Relaxed structures: InP

In InP, one P atom in 16 was replaced by As or Sn. All runs used one cell of 32 atoms, in which the atoms and the lattice relaxed.

As substituting for P in InP (F-43m), 1 in 16, relaxed in PBEsol:
{"group": "I-43m", "cell": {"a": 11.782}, "sites": [["As", "2a", 0, 0, 0], ["In", "8c", 0.128, 0.128, 0.128], ["In", "24g", 0.1245, 0.1245, 0.625], ["P", "6b", 0, 0, 0.5], ["P", "24g", 0.0001, 0.2509, 0.7491]]}

Sn substituting for P in InP (F-43m), 1 in 16, relaxed in PBEsol:
{"group": "I-43m", "cell": {"a": 11.834}, "sites": [["In", "8c", 0.1327, 0.1327, 0.1327], ["In", "24g", 0.1233, 0.1233, 0.6257], ["P", "6b", 0, 0, 0.5], ["P", "24g", 0.0002, 0.2529, 0.2529], ["Sn", "2a", 0, 0, 0]]}
